Relaxed structures from a DFT study of interstitial Si in La2O3 (P-3m1)

They can include metastable forms and reference structures, such as a clean host or a free molecule. Learned potentials proposed many of the starting structures, and made any amorphous part.

A periodic cell (La24O36Si, charge +2), relaxed in r2SCAN:
61
Lattice="7.8705 0 -6.1266 -3.9353 6.8161 -6.1266 3.9353 6.8161 6.1266" pbc="T T T"
O 4.399 4.959 -9.998
Si 4.713 6.437 -9.197
O 1.981 5.512 -8.356
O 4.054 9.262 -8.125
O 5.749 5.843 -7.99
La 2.093 7.865 -7.697
La 3.812 4.446 -7.225
La 5.984 8.191 -7.213
O 5.924 3.409 -6.153
O 0.172 6.841 -6.129
O 6.187 10.406 -6.055
O 3.733 6.854 -5.97
O 1.85 10.213 -6.043
La -1.688 5.533 -5.419
La -0.039 9.056 -4.654
La 5.962 12.552 -4.653
La 3.899 2.211 -4.558
La 7.862 2.286 -4.562
La 5.886 5.707 -4.602
La 3.8 9.042 -4.638
La 1.909 5.729 -4.533
La 7.951 9.237 -4.501
O 5.926 8.026 -4.104
O 3.948 11.355 -4.077
O 5.848 1.181 -3.991
O 3.907 4.522 -4.039
O -0.133 4.593 -4.005
O 7.825 4.57 -3.989
O -2.07 7.417 -3.936
O 1.881 7.962 -3.863
O 3.912 9.015 -2.256
O -0.019 2.345 -2.231
O 3.938 2.255 -2.162
O 5.845 5.7 -2.204
O 9.785 5.718 -2.245
O -0.144 9.088 -2.234
O 1.919 5.602 -2.086
O 7.824 9.214 -2.15
O 2.011 12.465 -2.015
La 4.034 11.248 -1.718
La 1.911 1.216 -1.582
La -0.116 4.562 -1.555
La -0.092 11.396 -1.638
La 3.935 4.507 -1.527
La 7.846 4.66 -1.515
La 1.893 7.942 -1.486
La 5.873 7.955 -1.549
La 9.845 7.982 -1.489
O 11.692 6.88 -0.132
O 3.939 6.837 0.004
O 7.859 6.844 -0.027
O 0.029 6.94 0.002
O 1.94 10.074 -0.019
O 5.823 10.161 -0.048
O 1.901 3.193 0.109
La 1.921 5.72 1.469
La 5.861 5.654 1.482
La 3.914 9.06 1.481
O 3.892 4.553 2.115
O 5.865 7.909 2.179
O 1.938 7.973 2.196

A periodic cell (La24O36Si, charge +4), relaxed in r2SCAN:
61
Lattice="7.8705 0 -6.1266 -3.9353 6.8161 -6.1266 3.9353 6.8161 6.1266" pbc="T T T"
O 3.909 9.146 -8.258
O 5.875 5.585 -8.217
O 1.795 5.76 -8.223
La 3.778 4.607 -7.58
La 5.902 7.936 -7.58
La 1.988 8.009 -7.649
O 1.92 3.555 -6.16
O 3.958 6.866 -6.166
O 7.805 6.842 -6.142
O 1.898 10.134 -6.059
O 5.931 10.162 -6.147
O 6.016 3.363 -6.044
O -3.308 7.084 -6.045
O -0.599 7.121 -6.045
Si -1.965 7.878 -5.553
La 4.025 2.291 -4.801
La 2.027 5.556 -4.557
La 5.946 5.734 -4.611
La 3.963 9.014 -4.607
La 7.785 9.076 -4.603
La 5.771 12.476 -4.565
La 7.651 2.477 -4.458
La 0.294 9.182 -4.463
La -2.039 5.316 -4.421
O 5.919 1.105 -3.98
O 4.007 4.546 -4.009
O 3.905 11.282 -4.001
O 0.025 4.531 -3.948
O 7.957 4.67 -3.919
O 2.029 7.808 -3.908
O -1.966 7.891 -3.931
O 5.894 7.939 -3.875
O 7.706 11.342 -3.878
O 0 2.269 -2.355
O 3.97 2.266 -2.37
O 1.951 12.469 -2.39
La 1.98 1.125 -2.145
O 1.979 5.485 -2.077
O 5.942 5.653 -2.085
O 9.996 5.77 -2.105
O 0.062 9.086 -2.137
O 3.898 9.054 -2.09
O 7.856 9.116 -2.057
La 4.033 4.491 -1.582
La 9.83 8.039 -1.568
La 3.846 11.3 -1.571
La -0.053 4.489 -1.508
La 8.01 4.624 -1.472
La 1.971 7.798 -1.473
La 5.893 7.944 -1.459
La 0.064 11.319 -1.528
O 3.821 6.75 -0.02
O 8.014 6.738 -0.02
O 1.955 2.628 0.087
O 1.934 10.309 0.068
La 5.904 5.595 1.316
La 3.879 9.115 1.327
La 2.031 5.809 1.555
O 5.918 7.951 1.7
O 3.911 4.548 2.13
O 1.921 8.013 2.141

A periodic cell (La24O36Si), relaxed in r2SCAN:
61
Lattice="7.8705 0 -6.1266 -3.9353 6.8161 -6.1266 3.9353 6.8161 6.1266" pbc="T T T"
Si 4.306 6.221 -9.19
O 5.856 5.761 -8.517
O 1.743 5.616 -8.314
O 3.986 9.16 -8.181
La 2.052 7.835 -7.691
La 6.022 8.092 -7.601
La 3.811 4.381 -7.29
O 5.883 3.457 -6.225
O 7.791 6.785 -6.222
O 6.017 10.297 -6.056
O 0.1 6.891 -6.039
O 3.889 6.819 -5.925
La -1.724 5.744 -4.968
La 5.752 12.491 -4.653
La 3.917 2.221 -4.58
La 7.943 2.157 -4.565
La 1.98 5.749 -4.565
La 5.896 5.686 -4.619
La 3.945 9.032 -4.642
La 0.102 9.152 -4.638
La 7.885 9.195 -4.533
O 5.853 1.146 -4.023
O 3.914 4.497 -4.021
O 7.846 4.507 -3.977
O 0.032 4.55 -3.998
O 5.955 7.973 -3.982
O 3.869 11.301 -3.996
O 1.985 7.98 -3.891
O -1.783 8.157 -3.94
O 7.879 11.452 -3.727
O 3.973 2.243 -2.18
O -0.033 2.323 -2.236
O 1.955 5.692 -2.162
O 5.861 5.679 -2.215
O 9.773 5.697 -2.174
O 3.938 9.019 -2.203
O 7.856 9.056 -2.117
O 0.081 9.175 -2.104
O 1.988 12.526 -2.094
La 1.936 1.217 -1.554
La -0.057 4.575 -1.551
La 3.9 11.262 -1.558
La 3.915 4.506 -1.523
La 7.806 4.568 -1.525
La 1.965 7.938 -1.471
La 5.873 7.917 -1.513
La 9.871 7.972 -1.512
La -0.034 11.453 -1.517
O 1.955 3.441 -0.101
O 5.852 3.504 0.011
O 3.943 6.818 -0.011
O 5.839 10.142 -0.05
O 7.826 6.749 0.071
O 1.983 10.246 0.073
La 1.916 5.657 1.504
La 5.866 5.686 1.511
La 3.903 9.094 1.489
O 1.92 7.94 2.133
O 3.893 4.612 2.194
O 5.87 7.962 2.177
O 3.933 6.911 5.925

A periodic cell (La24O36Si, charge +1, atomic moments summing to 0.6 μB), relaxed in r2SCAN:
61
Lattice="7.8705 0 -6.1266 -3.9353 6.8161 -6.1266 3.9353 6.8161 6.1266" pbc="T T T"
Si 4.326 6.178 -9.178
O 5.804 5.748 -8.452
O 1.845 5.587 -8.319
O 3.996 9.158 -8.201
La 2.045 7.856 -7.684
La 6.035 8.108 -7.595
La 3.8 4.338 -7.231
O 5.873 3.453 -6.215
O 7.783 6.816 -6.22
O 0.125 6.832 -6.077
O 6.029 10.292 -6.067
O 3.881 6.812 -5.983
La -1.682 5.735 -5.009
La 3.932 9.041 -4.653
La 5.754 12.5 -4.683
La 7.934 2.186 -4.561
La 1.979 5.747 -4.555
La 5.897 5.697 -4.612
La 0.091 9.154 -4.641
La 3.911 2.205 -4.543
La 7.876 9.182 -4.545
O 5.859 1.146 -4.004
O 3.916 4.496 -4.024
O 7.844 4.517 -3.983
O 0.007 4.572 -3.974
O 5.942 7.976 -3.984
O -1.793 8.058 -3.992
O 3.88 11.32 -4.008
O 1.978 7.98 -3.903
O 7.926 11.49 -3.784
O -0.044 2.32 -2.222
O 5.857 5.676 -2.207
O 9.778 5.704 -2.169
O 3.933 9.035 -2.212
O 3.964 2.237 -2.15
O 1.954 5.692 -2.15
O 7.839 9.088 -2.127
O 0.07 9.179 -2.136
O 1.994 12.532 -2.09
La 3.93 11.279 -1.595
La 1.917 1.22 -1.541
La 3.912 4.513 -1.516
La -0.045 4.564 -1.525
La 7.808 4.572 -1.532
La 1.968 7.946 -1.48
La 5.86 7.916 -1.516
La 9.853 7.975 -1.51
La -0.029 11.451 -1.525
O 1.924 3.444 -0.085
O 5.862 3.47 0.011
O 3.94 6.833 -0.011
O 5.843 10.139 -0.036
O 7.83 6.769 0.069
O 1.992 10.27 0.065
La 1.919 5.673 1.506
La 5.86 5.694 1.511
La 3.898 9.1 1.496
O 1.914 7.952 2.138
O 3.892 4.609 2.179
O 5.859 7.962 2.194
O 3.924 6.896 5.994

A periodic cell (La24O36Si, charge +3, atomic moments summing to 0.6 μB), relaxed in r2SCAN:
61
Lattice="7.8705 0 -6.1266 -3.9353 6.8161 -6.1266 3.9353 6.8161 6.1266" pbc="T T T"
O 4.375 4.991 -9.974
Si 4.794 6.346 -9.159
O 2.092 5.538 -8.36
O 4.069 9.174 -8.195
O 5.672 5.857 -7.871
La 2.06 7.888 -7.652
La 6.015 8.241 -7.174
La 3.78 4.386 -7.117
O 5.951 3.365 -6.123
O 0.151 6.858 -6.135
O 1.863 10.173 -6.072
O 6.187 10.41 -6.071
O 3.694 6.881 -5.946
La -1.71 5.549 -5.479
La -0.038 9.079 -4.658
La 5.926 12.527 -4.709
La 7.851 2.334 -4.621
La 5.873 5.727 -4.607
La 3.785 9.033 -4.618
La 3.957 2.173 -4.539
La 1.888 5.738 -4.518
La 7.954 9.235 -4.468
O 3.898 4.504 -4.083
O 5.924 8.032 -4.092
O 3.964 11.358 -4.073
O 5.941 1.122 -3.955
O -0.19 4.636 -3.983
O 7.818 4.582 -4.002
O -2.157 7.403 -3.874
O 1.862 7.964 -3.846
O 9.775 5.701 -2.261
O -0.151 9.099 -2.251
O 3.957 2.246 -2.181
O -0.018 2.357 -2.24
O 5.842 5.688 -2.206
O 3.905 9.039 -2.243
O 1.91 5.603 -2.08
O 7.818 9.2 -2.111
O 2.036 12.473 -2.046
La 4.073 11.279 -1.737
La -0.077 11.408 -1.668
La 1.909 1.221 -1.612
La -0.114 4.557 -1.562
La 7.842 4.621 -1.557
La 3.924 4.506 -1.538
La 5.842 7.945 -1.543
La 1.893 7.96 -1.473
La 9.852 7.963 -1.506
O 5.768 10.175 -0.051
O 7.904 6.799 0.009
O 3.944 6.851 -0.02
O 0.029 6.969 0.009
O 1.918 10.105 -0.003
O 1.904 3.192 0.093
La 1.921 5.737 1.455
La 5.878 5.667 1.47
La 3.911 9.094 1.473
O 3.902 4.568 2.081
O 5.878 7.927 2.149
O 1.941 7.981 2.195
O 3.86 6.851 5.955

A periodic cell (La24O36Si, charge +4), relaxed in r2SCAN:
61
Lattice="7.8705 0 -6.1266 -3.9353 6.8161 -6.1266 3.9353 6.8161 6.1266" pbc="T T T"
Si 3.937 6.816 -10.736
O 1.844 5.614 -8.356
O 6.024 5.609 -8.357
O 3.946 9.229 -8.357
La 3.914 4.622 -7.68
La 2.049 7.935 -7.675
La 5.851 7.894 -7.674
O 3.935 6.814 -6.215
O 2.188 3.352 -6.112
O 7.806 7.032 -6.119
O 1.816 10.06 -6.118
O 5.954 3.413 -6.03
O -0.017 6.765 -6.027
O 5.879 10.273 -6.033
La 3.941 2.296 -4.695
La 7.891 2.806 -4.73
La -1.513 5.393 -4.729
La 0.019 9.071 -4.698
La 7.848 9.082 -4.696
La 5.436 12.249 -4.729
La 2.091 5.648 -4.608
La 5.869 5.807 -4.613
La 3.845 9.001 -4.616
O 6.525 0.796 -4.125
O -2.565 7.589 -4.145
O 7.861 12.065 -4.13
O 0.265 4.392 -3.921
O 4.006 4.538 -3.942
O 7.87 4.849 -3.929
O 1.928 7.898 -3.944
O 5.874 8.019 -3.948
O 3.674 11.211 -3.928
O 4.074 2.175 -2.298
O -0.152 9.019 -2.304
O 7.887 9.259 -2.303
O 0.041 2.23 -2.14
O 2.027 5.679 -2.105
O 5.878 5.733 -2.107
O 9.856 5.738 -2.148
O 3.905 9.043 -2.112
O 1.911 12.484 -2.142
La 2.027 1.109 -1.563
La 7.855 4.629 -1.554
La 9.832 8.018 -1.564
La -0.054 11.324 -1.566
La 3.873 11.306 -1.554
La 0.084 4.52 -1.546
La 3.988 4.49 -1.539
La 1.896 7.938 -1.542
La 5.926 8.028 -1.545
O 1.965 3.363 0.06
O 3.937 6.818 0.132
O 7.92 6.844 0.057
O 1.923 10.25 0.055
La 5.747 5.679 1.495
La 2.046 5.815 1.494
La 4.02 8.953 1.497
O 3.876 4.503 2.165
O 5.971 7.916 2.169
O 1.966 8.026 2.166
O 3.926 6.812 6.021

A periodic cell (La24O36Si, charge +4), relaxed in r2SCAN:
61
Lattice="7.8705 0 -6.1266 -3.9353 6.8161 -6.1266 3.9353 6.8161 6.1266" pbc="T T T"
O 1.896 5.877 -8.48
O 3.878 9.142 -8.266
O 5.976 5.704 -8.209
La 3.871 4.764 -7.695
La 5.89 7.957 -7.581
La 2.015 7.948 -7.365
O 5.574 3.555 -6.259
O -3.086 6.464 -6.193
O 0.061 6.754 -6.162
O 3.88 6.792 -6.2
O 5.904 10.177 -6.099
O 1.849 3.441 -6.014
O 6.516 0.897 -5.241
La 3.794 2.342 -4.722
La 7.752 9.108 -4.716
La 5.843 12.256 -4.676
La 5.893 5.628 -4.618
La 3.883 9.026 -4.63
La 8.15 2.515 -4.476
La 1.914 5.561 -4.537
La -0.005 9.14 -4.536
La -1.791 5.606 -4.445
O 5.834 7.846 -4.08
O 3.874 11.317 -4.119
O 3.9 4.531 -3.955
O 1.913 7.884 -4.029
O 7.925 11.416 -4.049
O -1.944 7.978 -3.874
O 0.025 4.259 -3.665
O 8.05 4.726 -3.719
O 4.179 2.173 -2.381
O 3.844 9.086 -2.258
O 7.385 9.344 -2.348
O 2.106 12.463 -2.316
O 5.856 5.601 -2.181
O 1.945 5.59 -2.127
O 0.011 9.031 -2.124
La 2.291 1.021 -1.561
La 1.939 7.857 -1.573
La 5.705 7.875 -1.606
La 9.187 8.369 -1.557
La 3.991 11.337 -1.587
La 3.944 4.445 -1.55
La 0.266 11.225 -1.479
La 0.004 4.506 -1.359
La 7.77 4.573 -1.37
O -0.097 1.754 -1.244
O 10.345 6.182 -1.217
Si 11.321 7.224 -0.409
O 7.588 7.022 -0.162
O 2.08 10.196 -0.052
O 5.844 3.439 -0.046
O 0.088 6.695 0.004
O 3.861 6.848 0.028
O 2.041 3.487 0.134
La 2.024 5.808 1.428
La 3.877 9.051 1.37
La 5.838 5.714 1.496
O 5.822 8.021 2.236
O 3.868 4.599 2.297
O 1.856 8.046 2.305

A periodic cell (La24O36Si, charge +1, atomic moments summing to 0.6 μB), relaxed in r2SCAN:
61
Lattice="7.8705 0 -6.1266 -3.9353 6.8161 -6.1266 3.9353 6.8161 6.1266" pbc="T T T"
O 1.939 5.672 -8.268
O 5.875 5.662 -8.34
O 3.942 9.104 -8.218
La 3.946 4.514 -7.62
La 1.979 7.927 -7.612
La 5.89 7.888 -7.605
O 3.867 6.778 -6.18
O 7.808 6.761 -6.217
O 5.925 3.575 -6.148
O -3.805 6.781 -6.109
O 0.002 6.822 -6.119
O 1.949 10.214 -6.105
O 5.888 10.456 -6.145
La 7.749 9.25 -4.857
La 3.843 2.276 -4.557
La -1.97 5.647 -4.62
La 1.992 5.672 -4.597
La -0.003 9.075 -4.574
La 3.843 9.12 -4.62
La 7.993 2.288 -4.478
La 5.991 5.74 -4.539
La 5.825 12.461 -4.528
O 5.932 1.174 -4.121
O 5.8 8.08 -4.082
O 0.027 4.5 -3.979
O 3.943 4.546 -3.947
O 7.911 4.467 -3.933
O -1.919 7.916 -3.875
O 1.937 7.927 -3.922
O 3.888 11.342 -3.885
O 7.833 11.357 -3.937
Si 8.559 7.28 -2.832
O 9.819 5.96 -2.301
O 8.04 8.984 -2.288
O 3.949 2.23 -2.172
O -0.035 2.252 -2.079
O 1.971 5.663 -2.116
O 5.797 5.662 -2.099
O -0.031 9.143 -2.066
O 3.903 9.074 -2.144
O 1.956 12.477 -2.147
La -0.078 11.469 -1.574
La 1.986 1.104 -1.467
La 3.93 4.49 -1.526
La -0.044 4.565 -1.532
La 7.838 4.615 -1.502
La 1.941 7.951 -1.506
La 5.879 7.965 -1.547
La 3.912 11.338 -1.466
La 10.084 8.133 -0.825
O 5.992 10.124 -0.059
O 2.004 3.367 0.079
O 3.864 6.859 0.086
O 1.937 10.204 0.074
O 7.763 6.774 0.172
La 1.999 5.568 1.291
La 5.894 5.706 1.523
La 3.855 9.032 1.588
O 3.89 4.544 2.165
O 1.813 7.926 2.173
O 5.836 7.971 2.243

A periodic cell (La24O36Si), relaxed in r2SCAN:
61
Lattice="7.8705 0 -6.1266 -3.9353 6.8161 -6.1266 3.9353 6.8161 6.1266" pbc="T T T"
O 3.96 6.743 -12.13
O 5.834 5.55 -8.345
O 3.969 9.021 -8.154
O 1.99 5.683 -8.117
La 3.993 4.486 -7.633
La 6.047 7.777 -7.623
La 1.946 7.993 -7.554
O -0.278 6.643 -6.269
O 5.912 3.32 -6.143
O 4.291 6.589 -6.116
O 5.921 10.228 -6.011
O 7.88 6.809 -5.834
O 2.094 8.033 -5.091
La 2.207 5.657 -4.989
La 4.042 9.136 -4.666
La 3.928 2.203 -4.581
La -2.002 5.671 -4.634
La 0.04 8.995 -4.563
La 5.91 12.469 -4.561
La 7.869 2.185 -4.481
La 5.93 5.708 -4.533
La 7.846 9.053 -4.519
O 3.97 4.453 -3.983
O 5.894 1.105 -3.912
O 7.88 4.452 -3.918
O -1.982 7.964 -3.919
O 5.886 7.994 -3.859
O 7.842 11.318 -3.922
O 3.933 11.378 -3.934
O 0.229 4.667 -3.619
Si 0.507 6.296 -2.969
O 2.152 5.986 -2.435
O 5.893 5.738 -2.172
O 3.773 9.019 -2.22
O 1.884 12.45 -2.188
O 3.935 2.261 -2.118
O 9.816 5.662 -2.107
O 7.854 9.016 -2.121
O 0.17 9.124 -2.061
O -0.021 2.23 -2.04
La 1.986 1.073 -1.453
La 3.933 4.563 -1.521
La 5.821 7.964 -1.451
La -0.039 11.342 -1.465
La 3.869 11.359 -1.516
La 7.806 4.533 -1.447
La 9.802 7.911 -1.432
La -0.062 4.373 -1.106
La 2.026 8.025 -1.07
O 5.843 3.761 -0.127
O 1.979 3.465 -0.009
O 3.911 6.803 0.028
O 7.864 6.816 0.04
O 5.798 10.148 0.054
O 2.142 10.269 0.146
La 5.853 5.659 1.519
La 1.973 5.645 1.629
La 3.997 9.205 1.706
O 3.901 4.475 2.229
O 5.884 7.947 2.23
O 2.024 7.969 2.197

A periodic cell (La24O36Si, charge +2), relaxed in r2SCAN:
61
Lattice="7.8705 0 -6.1266 -3.9353 6.8161 -6.1266 3.9353 6.8161 6.1266" pbc="T T T"
O 3.891 6.82 -12.136
O 3.936 9.059 -8.089
O 2.057 5.666 -7.998
La 4.16 4.532 -7.708
La 5.991 7.927 -7.533
La 1.865 8.044 -7.509
O -0.229 6.867 -6.284
O 4.418 6.525 -6.247
O 5.797 3.313 -6.074
O 5.962 10.216 -6.043
O 7.922 6.959 -5.925
La 2.225 5.634 -5.123
La -2.045 5.724 -4.927
O 2.157 7.947 -4.877
La 3.915 2.286 -4.588
La 4.047 9.171 -4.631
La 5.913 5.755 -4.469
La -0.007 8.921 -4.538
La 7.893 9.081 -4.545
La 5.916 12.511 -4.53
La 7.844 2.104 -4.343
O 0.178 4.696 -4.161
O 7.88 4.46 -4.052
O 3.87 4.636 -3.893
O 5.901 8.016 -3.859
O 3.952 11.407 -3.9
O 7.975 11.444 -3.905
O 5.846 1.086 -3.826
O -2.062 7.839 -3.816
Si 0.204 5.957 -3.028
O 3.924 2.34 -2.187
O -1.265 5.551 -2.246
O 3.82 9.052 -2.209
O -0.019 2.377 -2.058
O 1.532 5.536 -2.066
O 9.807 5.667 -2.122
O 5.886 5.75 -2.118
O 0.075 9.105 -2.119
O 7.879 9.093 -2.143
O 1.916 12.455 -2.114
La 1.99 1.154 -1.538
La 3.912 4.564 -1.455
La -0.049 11.32 -1.524
La 3.909 11.351 -1.524
La 7.806 4.583 -1.442
La 9.809 7.928 -1.425
La 5.883 8.018 -1.448
La 1.964 7.971 -1.305
La 0.038 4.205 -0.68
O 5.833 3.677 -0.111
O 3.785 6.796 -0.01
O 7.907 6.805 0.036
O 5.965 10.144 0.024
O 2.069 3.232 0.072
O 2.015 10.166 0.057
La 5.861 5.648 1.545
La 3.94 9.158 1.64
La 2.021 5.723 1.654
O 3.914 4.485 2.204
O 5.857 7.941 2.163
O 2.03 7.974 2.275

A periodic cell (La24O36Si, charge +1, atomic moments summing to 0.6 μB), relaxed in r2SCAN:
61
Lattice="7.8705 0 -6.1266 -3.9353 6.8161 -6.1266 3.9353 6.8161 6.1266" pbc="T T T"
O 3.945 6.766 -12.13
O 5.903 5.54 -8.339
O 2.002 5.683 -8.095
O 3.957 9.018 -8.136
La 4.019 4.487 -7.679
La 6.015 7.814 -7.621
La 1.928 8.003 -7.535
O -0.264 6.671 -6.236
O 5.908 3.308 -6.122
O 4.283 6.582 -6.129
O 5.926 10.21 -6.032
O 7.876 6.781 -5.945
La 2.271 5.629 -5.063
O 2.082 7.988 -4.981
La 4.031 9.127 -4.651
La 3.924 2.207 -4.566
La -2.013 5.684 -4.649
La 5.9 12.484 -4.556
La 7.852 2.177 -4.457
La 5.929 5.703 -4.521
La 0.036 9.013 -4.543
La 7.835 9.055 -4.536
O 3.947 4.487 -3.959
O 5.879 1.101 -3.881
O 7.879 4.457 -3.925
O -1.988 7.972 -3.907
O 5.891 7.98 -3.871
O 7.85 11.326 -3.942
O 3.933 11.379 -3.937
O 0.255 4.688 -3.669
Si 0.527 6.243 -3.01
O 2.067 5.981 -2.378
O 5.893 5.724 -2.157
O 3.794 9.032 -2.209
O 1.888 12.458 -2.183
O -0.028 2.25 -2.063
O 3.926 2.269 -2.112
O 9.815 5.664 -2.11
O 7.856 9.024 -2.142
O 0.17 9.112 -2.051
La 1.983 1.082 -1.45
La 3.933 4.551 -1.5
La 9.796 7.909 -1.453
La 5.84 7.957 -1.46
La -0.038 11.347 -1.475
La 3.874 11.375 -1.523
La 7.815 4.527 -1.449
La -0.09 4.337 -1.075
La 2.055 8.077 -1.053
O 5.831 3.698 -0.112
O 1.968 3.475 -0.019
O 3.918 6.813 0.027
O 7.873 6.822 0.043
O 5.831 10.151 0.063
O 2.142 10.294 0.139
La 5.852 5.66 1.53
La 1.977 5.642 1.629
La 4.002 9.189 1.693
O 3.9 4.475 2.222
O 5.883 7.944 2.232
O 2.014 7.969 2.154

A periodic cell (La48O72Si, charge +2), relaxed in r2SCAN:
121
Lattice="-11.8058 -6.8161 0 0 -13.6322 0 -7.8705 0 12.2532" pbc="T T T"
O -3.879 -13.703 0.004
O -7.864 -13.639 0.024
O -9.788 -10.39 0.005
O -7.705 -6.758 0.023
O -3.92 -6.841 0.04
O -0.008 -6.747 0.011
O -5.963 -3.483 0.043
O -9.866 -17.279 0.129
O -1.77 -3.276 0.109
La -9.515 -8.129 0.729
La -11.807 -18.177 1.536
La -9.832 -14.775 1.52
La -5.905 -14.807 1.512
La -7.854 -11.414 1.512
La -3.931 -11.372 1.52
La -11.765 -11.335 1.513
La -5.852 -7.951 1.514
La -1.963 -7.94 1.507
La -7.881 -4.601 1.532
La -3.942 -4.566 1.529
La -1.965 -1.127 1.543
O -11.803 -15.892 2.141
O -2 -12.473 2.13
O -7.905 -9.072 2.094
O -3.931 -2.298 2.146
O -7.876 -15.948 2.155
O -9.845 -12.512 2.187
O -5.879 -12.523 2.159
O -3.918 -9.117 2.17
O -11.364 -8.715 2.207
O -9.944 -6.244 2.206
O -5.904 -5.684 2.209
O -1.931 -5.655 2.153
Si -11.033 -7.26 3.047
O -13.79 -14.77 3.947
O -9.823 -14.754 3.935
O -5.899 -14.78 3.949
O -11.815 -11.27 3.91
O -7.845 -11.343 3.938
O -5.913 -7.99 3.947
O -7.963 -4.578 3.934
O -11.694 -18.046 3.998
O -3.886 -11.402 3.985
O -13.825 -8.109 4.019
O -3.952 -4.586 3.955
O -9.962 -7.875 4.221
La -13.615 -19.392 4.554
La -7.871 -15.885 4.611
La -11.806 -15.837 4.619
La -13.775 -12.511 4.6
La -9.826 -12.481 4.616
La -5.872 -12.502 4.611
La -7.891 -9.084 4.557
La -3.927 -9.133 4.614
La -5.932 -5.715 4.628
La -3.977 -2.327 4.625
La -11.933 -9.242 4.973
La -9.796 -5.486 4.991
O -9.76 -16.978 6.141
O -11.78 -13.594 6.093
O -7.868 -13.64 6.093
O -13.756 -10.363 6.109
O -9.84 -10.276 6.096
O -5.916 -10.217 6.128
O -7.845 -6.774 6.12
O -3.948 -6.825 6.142
O -5.933 -3.449 6.129
O -13.761 -17.028 6.189
O -15.745 -6.857 6.208
O -11.932 -6.725 6.265
La -15.732 -18.185 7.605
La -13.784 -14.817 7.635
La -9.817 -14.763 7.619
La -15.714 -11.468 7.599
La -7.872 -11.351 7.592
La -5.902 -7.993 7.644
La -13.771 -7.868 7.643
La -5.848 -1.143 7.631
La -11.798 -11.449 7.702
La -9.833 -7.94 7.652
La -11.859 -4.517 7.713
La -7.787 -4.519 7.701
O -15.699 -9.158 8.246
O -11.797 -9.12 8.207
O -9.822 -5.652 8.232
O -15.745 -15.918 8.315
O -11.796 -15.881 8.31
O -13.752 -12.565 8.33
O -9.808 -12.512 8.304
O -5.915 -12.531 8.281
O -7.896 -9.072 8.287
O -5.889 -5.733 8.329
O -7.816 -2.23 8.319
O -13.789 -5.641 8.377
O -9.849 -14.781 10.041
O -15.704 -11.45 10.039
O -7.868 -11.323 10.025
O -13.707 -7.953 10.044
O -15.758 -18.178 10.073
O -13.771 -14.82 10.12
O -11.801 -11.378 10.112
O -9.846 -7.93 10.072
O -7.858 -4.542 10.09
O -17.716 -14.845 10.155
O -11.757 -4.522 10.163
O -17.593 -7.999 10.278
La -15.554 -9.232 10.577
La -17.745 -19.25 10.67
La -11.777 -9.115 10.734
La -7.908 -9.102 10.744
La -9.803 -5.688 10.745
La -7.924 -2.255 10.696
La -15.72 -15.939 10.758
La -11.789 -15.868 10.763
La -13.751 -12.553 10.768
La -17.693 -12.547 10.761
La -9.795 -12.511 10.76
La -13.773 -5.662 10.784
O -7.929 -13.598 12.109
O -13.772 -10.228 12.192
O -9.782 -10.222 12.233
